Relaxed structures: CaCuF6

Biaxial strain was applied to CaCuF6 in the (0001) plane. Positive strain is tensile. Indices refer to the conventional cell of the ordered crystal (R-3). The atoms and the rest of the lattice relaxed, so that the only stress is the imposed one.

CaCuF6 (R-3), spin-polarized, relaxed in r2SCAN+D3(BJ)-ATM:
{"group": "R-3", "cell": {"a": 4.978, "c": 14.17}, "sites": [["Ca", "3a", 0, 0, 0], ["Cu", "3b", 0, 0, 0.5], ["F", "18f", 0.0229, 0.3877, 0.0917]]}

CaCuF6 (R-3), spin-polarized, relaxed in HSE06:
{"group": "R-3", "cell": {"a": 5.237, "c": 14.174}, "sites": [["Ca", "3a", 0, 0, 0], ["Cu", "3b", 0, 0, 0.5], ["F", "18f", 0.0061, 0.2851, 0.5744]]}

CaCuF6 (R-3), -1.6% biaxial strain in the (0001) plane, spin-polarized, relaxed in r2SCAN (doubtful: two programs disagree under PBEsol):
{"group": "R-3", "cell": {"a": 4.936, "c": 14.367}, "sites": [["Ca", "3a", 0, 0, 0], ["Cu", "3b", 0, 0, 0.5], ["F", "18f", 0.0209, 0.6342, 0.0922]]}

CaCuF6 (R-3), -1.6% biaxial strain in the (0001) plane, spin-polarized, relaxed in PBEsol (doubtful: two programs disagree under PBEsol):
{"group": "R-3", "cell": {"a": 5.003, "c": 14.273}, "sites": [["Ca", "3a", 0, 0, 0], ["Cu", "3b", 0, 0, 0.5], ["F", "18f", 0.0246, 0.7178, 0.425]]}

CaCuF6 (R-3), -1.6% biaxial strain in the (0001) plane, spin-polarized, relaxed in r2SCAN+D3(BJ)-ATM:
{"group": "R-3", "cell": {"a": 4.898, "c": 14.355}, "sites": [["Ca", "3a", 0, 0, 0], ["Cu", "3b", 0, 0, 0.5], ["F", "18f", 0.0173, 0.3873, 0.0922]]}

CaCuF6 (R-3), -1.6% biaxial strain in the (0001) plane, spin-polarized, relaxed in HSE06:
{"group": "R-3", "cell": {"a": 5.15, "c": 14.303}, "sites": [["Ca", "3a", 0, 0, 0], ["Cu", "3b", 0, 0, 0.5], ["F", "18f", 0.0039, 0.7158, 0.4258]]}

CaCuF6 (R-3), -0.8% biaxial strain in the (0001) plane, spin-polarized, relaxed in r2SCAN (doubtful: two programs disagree under PBEsol):
{"group": "R-3", "cell": {"a": 4.976, "c": 14.28}, "sites": [["Ca", "3a", 0, 0, 0], ["Cu", "3b", 0, 0, 0.5], ["F", "18f", 0.0239, 0.3868, 0.092]]}

CaCuF6 (R-3), -0.8% biaxial strain in the (0001) plane, spin-polarized, relaxed in PBEsol (doubtful: two programs disagree under PBEsol):
{"group": "R-3", "cell": {"a": 5.044, "c": 14.195}, "sites": [["Ca", "3a", 0, 0, 0], ["Cu", "3b", 0, 0, 0.5], ["F", "18f", 0.0209, 0.7176, 0.4248]]}

CaCuF6 (R-3), -0.8% biaxial strain in the (0001) plane, spin-polarized, relaxed in r2SCAN+D3(BJ)-ATM:
{"group": "R-3", "cell": {"a": 4.938, "c": 14.26}, "sites": [["Ca", "3a", 0, 0, 0], ["Cu", "3b", 0, 0, 0.5], ["F", "18f", 0.0201, 0.6325, 0.0919]]}

CaCuF6 (R-3), -0.8% biaxial strain in the (0001) plane, spin-polarized, relaxed in HSE06:
{"group": "R-3", "cell": {"a": 5.192, "c": 14.24}, "sites": [["Ca", "3a", 0, 0, 0], ["Cu", "3b", 0, 0, 0.5], ["F", "18f", 0.0008, 0.2846, 0.5743]]}

CaCuF6 (R-3), +0.8% biaxial strain in the (0001) plane, spin-polarized, relaxed in r2SCAN (doubtful: two programs disagree under PBEsol):
{"group": "R-3", "cell": {"a": 5.056, "c": 14.121}, "sites": [["Ca", "3a", 0, 0, 0], ["Cu", "3b", 0, 0, 0.5], ["F", "18f", 0.0227, 0.3028, 0.425]]}

CaCuF6 (R-3), +0.8% biaxial strain in the (0001) plane, spin-polarized, relaxed in PBEsol (doubtful: two programs disagree under PBEsol):
{"group": "R-3", "cell": {"a": 5.125, "c": 14.047}, "sites": [["Ca", "3a", 0, 0, 0], ["Cu", "3b", 0, 0, 0.5], ["F", "18f", 0.0129, 0.717, 0.4244]]}

CaCuF6 (R-3), +0.8% biaxial strain in the (0001) plane, spin-polarized, relaxed in r2SCAN+D3(BJ)-ATM:
{"group": "R-3", "cell": {"a": 5.018, "c": 14.086}, "sites": [["Ca", "3a", 0, 0, 0], ["Cu", "3b", 0, 0, 0.5], ["F", "18f", 0.0261, 0.6385, 0.0915]]}

CaCuF6 (R-3), +1.6% biaxial strain in the (0001) plane, spin-polarized, relaxed in r2SCAN (doubtful: two programs disagree under PBEsol):
{"group": "R-3", "cell": {"a": 5.096, "c": 14.043}, "sites": [["Ca", "3a", 0, 0, 0], ["Cu", "3b", 0, 0, 0.5], ["F", "18f", 0.0191, 0.2994, 0.4248]]}

CaCuF6 (R-3), +1.6% biaxial strain in the (0001) plane, spin-polarized, relaxed in PBEsol (doubtful: two programs disagree under PBEsol):
{"group": "R-3", "cell": {"a": 5.166, "c": 13.971}, "sites": [["Ca", "3a", 0, 0, 0], ["Cu", "3b", 0, 0, 0.5], ["F", "18f", 0.0089, 0.2921, 0.4242]]}

CaCuF6 (R-3), +1.6% biaxial strain in the (0001) plane, spin-polarized, relaxed in r2SCAN+D3(BJ)-ATM:
{"group": "R-3", "cell": {"a": 5.058, "c": 14.005}, "sites": [["Ca", "3a", 0, 0, 0], ["Cu", "3b", 0, 0, 0.5], ["F", "18f", 0.0248, 0.304, 0.4247]]}

CaCuF6 (R-3), +1.6% biaxial strain in the (0001) plane, other dimensions held, spin-polarized, relaxed in r2SCAN (doubtful: two programs disagree under PBEsol):
{"group": "R-3", "cell": {"a": 5.096, "c": 14.197}, "sites": [["Ca", "3a", 0, 0, 0], ["Cu", "3b", 0, 0, 0.5], ["F", "18f", 0.0157, 0.2974, 0.4253]]}

CaCuF6 (R-3), +1.6% biaxial strain in the (0001) plane, other dimensions held, spin-polarized, relaxed in PBEsol (doubtful: two programs disagree under PBEsol):
{"group": "R-3", "cell": {"a": 5.166, "c": 14.12}, "sites": [["Ca", "3a", 0, 0, 0], ["Cu", "3b", 0, 0, 0.5], ["F", "18f", 0.0055, 0.2901, 0.4247]]}

CaCuF6 (R-3), +1.6% biaxial strain in the (0001) plane, other dimensions held, spin-polarized, relaxed in r2SCAN+D3(BJ)-ATM:
{"group": "R-3", "cell": {"a": 5.058, "c": 14.172}, "sites": [["Ca", "3a", 0, 0, 0], ["Cu", "3b", 0, 0, 0.5], ["F", "18f", 0.0213, 0.302, 0.4252]]}
